Relaxed structures: PdPtTe2

In PdPtTe2, every Te atom was replaced by S or Se. Each began in the structure of PdPtTe2, and the atoms and the lattice relaxed within its symmetry.

PdPtTe2 (P-3m1), relaxed in PBEsol (VASP):
{"group": "P-3m1", "cell": {"a": 4.184, "c": 5.599}, "sites": [["Pd", "1b", 0, 0, 0.5], ["Pt", "1a", 0, 0, 0], ["Te", "2d", "1/3", "2/3", 0.2429]]}

PdPtSe2 (P-3m1), unstable to distortion according to a learned potential, relaxed in PBEsol (VASP):
{"group": "P-3m1", "cell": {"a": 3.876, "c": 5.579}, "sites": [["Pd", "1b", 0, 0, 0.5], ["Pt", "1a", 0, 0, 0], ["Se", "2d", "1/3", "2/3", 0.2361]]}
